Relaxed structures: Cr3Si4

Films of Cr3Si4 with (110) faces were cut to different thicknesses. Each has the bulk's composition, and bare surfaces. The in-plane lattice was held at the bulk's, and all atoms relaxed.

The (110) surface of Cr3Si4 (I4/mmm), 4.3 Å film, spin-polarized, relaxed in r2SCAN:
14
Lattice="9.1265 -0.0116 0 -0.9962 4.1578 0 0 0 15.1321" pbc="T T F"
Si 6.157 1.475 6.365
Si 1.973 2.671 6.365
Si 1.23 0.295 6.464
Si 6.901 3.852 6.464
Cr -0.498 2.079 6.611
Cr 3.755 0.9 6.666
Cr 4.376 3.247 6.666
Cr 0 0 8.521
Cr 4.874 1.168 8.466
Cr 3.256 2.978 8.466
Si 7.399 1.773 8.668
Si 0.732 2.374 8.668
Si 2.471 0.592 8.767
Si 5.659 3.554 8.767

The (110) surface of Cr3Si4 (I4/mmm), 4.3 Å film, spin-polarized, relaxed in PBEsol:
14
Lattice="9.1498 -0.0003 0 -0.9936 4.1471 0 0 0 15.1321" pbc="T T F"
Si 6.181 1.481 6.371
Si 1.975 2.666 6.371
Si 1.215 0.291 6.471
Si 6.941 3.856 6.471
Cr -0.497 2.074 6.625
Cr 3.771 0.903 6.666
Cr 4.386 3.243 6.666
Cr 0 0 8.507
Cr 4.882 1.17 8.466
Cr 3.274 2.977 8.466
Si 7.438 1.782 8.661
Si 0.719 2.365 8.661
Si 2.472 0.592 8.761
Si 5.684 3.554 8.761

The (110) surface of Cr3Si4 (I4/mmm), 4.3 Å film, spin-polarized, relaxed in r2SCAN+rVV10:
14
Lattice="9.121 -0.0089 0 -0.9944 4.1502 0 0 0 15.1321" pbc="T T F"
Si 6.153 1.474 6.365
Si 1.974 2.667 6.365
Si 1.229 0.295 6.464
Si 6.897 3.847 6.464
Cr -0.497 2.075 6.612
Cr 3.752 0.899 6.666
Cr 4.375 3.242 6.666
Cr 0 0 8.521
Cr 4.872 1.167 8.466
Cr 3.254 2.974 8.466
Si 7.395 1.772 8.668
Si 0.732 2.37 8.668
Si 2.471 0.592 8.768
Si 5.656 3.549 8.768

The (110) surface of Cr3Si4 (I4/mmm), 6.4 Å film, relaxed in r2SCAN:
21
Lattice="9.1265 -0.0116 0 -0.9962 4.1578 0 0 0 17.2643" pbc="T T F"
Si 6.134 1.47 6.367
Si 1.996 2.677 6.367
Si 1.192 0.286 6.455
Si 6.938 3.861 6.455
Cr -0.498 2.079 6.572
Cr 3.741 0.896 6.685
Cr 4.39 3.25 6.685
Cr 0 0 8.632
Si 2.422 0.58 8.632
Cr 4.99 1.196 8.632
Si 7.443 1.783 8.632
Si 0.687 2.363 8.632
Cr 3.14 2.951 8.632
Si 5.708 3.566 8.632
Cr 3.741 0.896 10.579
Cr 4.39 3.25 10.579
Cr -0.498 2.079 10.693
Si 1.192 0.286 10.81
Si 6.938 3.861 10.81
Si 6.134 1.47 10.897
Si 1.996 2.677 10.897

The (110) surface of Cr3Si4 (I4/mmm), 6.4 Å film, relaxed in PBEsol:
21
Lattice="9.1498 -0.0003 0 -0.9936 4.1471 0 0 0 17.2643" pbc="T T F"
Si 6.146 1.473 6.372
Si 2.01 2.674 6.372
Si 1.199 0.287 6.451
Si 6.958 3.86 6.451
Cr -0.497 2.074 6.581
Cr 3.754 0.9 6.692
Cr 4.402 3.247 6.692
Cr 0 0 8.632
Si 2.436 0.584 8.632
Cr 5.005 1.199 8.632
Si 7.46 1.787 8.632
Si 0.696 2.359 8.632
Cr 3.151 2.948 8.632
Si 5.72 3.563 8.632
Cr 3.754 0.9 10.572
Cr 4.402 3.247 10.572
Cr -0.497 2.074 10.683
Si 1.199 0.287 10.813
Si 6.958 3.86 10.813
Si 6.146 1.473 10.892
Si 2.01 2.674 10.892

The (110) surface of Cr3Si4 (I4/mmm), 6.4 Å film, relaxed in r2SCAN+rVV10:
21
Lattice="9.121 -0.0089 0 -0.9944 4.1502 0 0 0 17.2643" pbc="T T F"
Si 6.131 1.469 6.366
Si 1.995 2.672 6.366
Si 1.192 0.286 6.456
Si 6.934 3.856 6.456
Cr -0.497 2.075 6.574
Cr 3.739 0.896 6.687
Cr 4.387 3.245 6.687
Cr 0 0 8.632
Si 2.422 0.58 8.632
Cr 4.987 1.195 8.632
Si 7.439 1.782 8.632
Si 0.688 2.359 8.632
Cr 3.139 2.946 8.632
Si 5.705 3.561 8.632
Cr 3.739 0.896 10.577
Cr 4.387 3.245 10.577
Cr -0.497 2.075 10.69
Si 1.192 0.286 10.809
Si 6.934 3.856 10.809
Si 6.131 1.469 10.898
Si 1.995 2.672 10.898

The (110) surface of Cr3Si4 (I4/mmm), 8.5 Å film, relaxed in r2SCAN:
28
Lattice="9.1265 -0.0116 0 -0.9962 4.1578 0 0 0 19.3964" pbc="T T F"
Si 1.199 0.287 6.442
Si 6.116 1.465 6.367
Si 2.014 2.681 6.367
Si 6.931 3.859 6.442
Cr -0.498 2.079 6.546
Cr 3.739 0.896 6.689
Cr 4.392 3.25 6.689
Cr 0 0 8.628
Si 2.441 0.585 8.633
Si 7.444 1.784 8.584
Si 0.686 2.363 8.584
Si 5.69 3.561 8.633
Cr 5.002 1.198 8.656
Cr 3.129 2.948 8.656
Cr 3.627 0.869 10.74
Cr 4.504 3.277 10.74
Si 1.184 0.284 10.812
Si 6.188 1.483 10.763
Cr -0.498 2.079 10.769
Si 1.942 2.664 10.763
Si 6.946 3.863 10.812
Cr 4.89 1.172 12.708
Cr 3.24 2.975 12.708
Cr 0 0 12.85
Si 2.512 0.602 13.029
Si 7.429 1.78 12.955
Si 0.701 2.366 12.955
Si 5.618 3.544 13.029

The (110) surface of Cr3Si4 (I4/mmm), 8.5 Å film, relaxed in PBEsol:
28
Lattice="9.1498 -0.0003 0 -0.9936 4.1471 0 0 0 19.3964" pbc="T T F"
Si 1.206 0.289 6.439
Si 6.127 1.468 6.375
Si 2.029 2.679 6.375
Si 6.95 3.858 6.439
Cr -0.497 2.074 6.552
Cr 3.751 0.899 6.7
Cr 4.405 3.248 6.7
Cr 0 0 8.63
Si 2.454 0.588 8.638
Si 7.463 1.788 8.582
Si 0.693 2.359 8.582
Si 5.702 3.559 8.638
Cr 5.017 1.202 8.66
Cr 3.139 2.945 8.66
Cr 3.636 0.871 10.736
Cr 4.52 3.276 10.736
Si 1.19 0.285 10.814
Si 6.199 1.485 10.759
Cr -0.497 2.074 10.766
Si 1.958 2.662 10.759
Si 6.966 3.862 10.814
Cr 4.902 1.174 12.697
Cr 3.255 2.972 12.697
Cr 0 0 12.845
Si 2.526 0.605 13.021
Si 7.447 1.784 12.957
Si 0.709 2.362 12.957
Si 5.63 3.542 13.021

The (110) surface of Cr3Si4 (I4/mmm), 8.5 Å film, relaxed in r2SCAN+rVV10:
28
Lattice="9.121 -0.0089 0 -0.9944 4.1502 0 0 0 19.3964" pbc="T T F"
Si 1.2 0.287 6.445
Si 6.113 1.465 6.368
Si 2.013 2.677 6.368
Si 6.927 3.854 6.445
Cr -0.497 2.075 6.549
Cr 3.737 0.895 6.693
Cr 4.39 3.246 6.693
Cr 0 0 8.63
Si 2.44 0.585 8.636
Si 7.441 1.783 8.585
Si 0.686 2.359 8.585
Si 5.687 3.557 8.636
Cr 4.998 1.198 8.658
Cr 3.128 2.944 8.658
Cr 3.626 0.869 10.738
Cr 4.501 3.273 10.738
Si 1.183 0.283 10.812
Si 6.184 1.482 10.76
Cr -0.497 2.075 10.766
Si 1.943 2.66 10.76
Si 6.943 3.858 10.812
Cr 4.887 1.171 12.703
Cr 3.24 2.97 12.703
Cr 0 0 12.848
Si 2.51 0.601 13.028
Si 7.424 1.779 12.951
Si 0.702 2.363 12.951
Si 5.616 3.54 13.028

The (110) surface of Cr3Si4 (I4/mmm), 10.7 Å film, relaxed in r2SCAN:
35
Lattice="9.1265 -0.0116 0 -0.9962 4.1578 0 0 0 21.5286" pbc="T T F"
Si 1.202 0.288 6.445
Si 6.111 1.464 6.365
Si 2.019 2.682 6.365
Si 6.929 3.858 6.445
Cr -0.498 2.079 6.544
Cr 3.735 0.895 6.685
Cr 4.395 3.251 6.685
Cr 0 0 8.623
Si 2.455 0.588 8.637
Si 7.44 1.783 8.58
Si 0.69 2.364 8.58
Si 5.676 3.558 8.637
Cr 5.003 1.199 8.658
Cr 3.127 2.948 8.658
Si 1.178 0.282 10.764
Cr 3.613 0.866 10.764
Si 6.16 1.476 10.764
Cr -0.498 2.079 10.764
Si 1.97 2.67 10.764
Cr 4.518 3.281 10.764
Si 6.953 3.864 10.764
Cr 0 0 12.905
Si 2.455 0.588 12.891
Cr 5.003 1.199 12.871
Si 7.44 1.783 12.949
Si 0.69 2.364 12.949
Cr 3.127 2.948 12.871
Si 5.676 3.558 12.891
Cr 3.735 0.895 14.844
Cr 4.395 3.251 14.844
Cr -0.498 2.079 14.984
Si 1.202 0.288 15.084
Si 6.929 3.858 15.084
Si 6.111 1.464 15.164
Si 2.019 2.682 15.164

The (110) surface of Cr3Si4 (I4/mmm), 10.7 Å film, relaxed in PBEsol:
35
Lattice="9.1498 -0.0003 0 -0.9936 4.1471 0 0 0 21.5286" pbc="T T F"
Si 1.205 0.289 6.44
Si 6.122 1.467 6.375
Si 2.034 2.68 6.375
Si 6.951 3.858 6.44
Cr -0.497 2.074 6.553
Cr 3.749 0.898 6.701
Cr 4.407 3.249 6.701
Cr 0 0 8.627
Si 2.467 0.591 8.643
Si 7.46 1.787 8.58
Si 0.697 2.359 8.58
Si 5.689 3.556 8.643
Cr 5.017 1.202 8.664
Cr 3.139 2.945 8.664
Si 1.182 0.283 10.764
Cr 3.621 0.868 10.764
Si 6.169 1.478 10.764
Cr -0.497 2.074 10.764
Si 1.987 2.669 10.764
Cr 4.535 3.279 10.764
Si 6.974 3.863 10.764
Cr 0 0 12.902
Si 2.467 0.591 12.886
Cr 5.017 1.202 12.864
Si 7.46 1.787 12.948
Si 0.697 2.359 12.948
Cr 3.139 2.945 12.864
Si 5.689 3.556 12.886
Cr 3.749 0.898 14.828
Cr 4.407 3.249 14.828
Cr -0.497 2.074 14.976
Si 1.205 0.289 15.088
Si 6.951 3.858 15.088
Si 6.122 1.467 15.153
Si 2.034 2.68 15.153

The (110) surface of Cr3Si4 (I4/mmm), 10.7 Å film, relaxed in r2SCAN+rVV10:
35
Lattice="9.121 -0.0089 0 -0.9944 4.1502 0 0 0 21.5286" pbc="T T F"
Si 1.202 0.288 6.449
Si 6.109 1.464 6.368
Si 2.017 2.678 6.368
Si 6.925 3.853 6.449
Cr -0.497 2.075 6.549
Cr 3.734 0.895 6.692
Cr 4.393 3.247 6.692
Cr 0 0 8.627
Si 2.453 0.588 8.641
Si 7.437 1.782 8.582
Si 0.69 2.36 8.582
Si 5.673 3.553 8.641
Cr 4.999 1.198 8.662
Cr 3.127 2.944 8.662
Si 1.177 0.282 10.764
Cr 3.612 0.865 10.764
Si 6.157 1.475 10.764
Cr -0.497 2.075 10.764
Si 1.97 2.666 10.764
Cr 4.515 3.276 10.764
Si 6.95 3.859 10.764
Cr 0 0 12.901
Si 2.453 0.588 12.887
Cr 4.999 1.198 12.867
Si 7.437 1.782 12.946
Si 0.69 2.36 12.946
Cr 3.127 2.944 12.867
Si 5.673 3.553 12.887
Cr 3.734 0.895 14.837
Cr 4.393 3.247 14.837
Cr -0.497 2.075 14.98
Si 1.202 0.288 15.079
Si 6.925 3.853 15.079
Si 6.109 1.464 15.161
Si 2.017 2.678 15.161
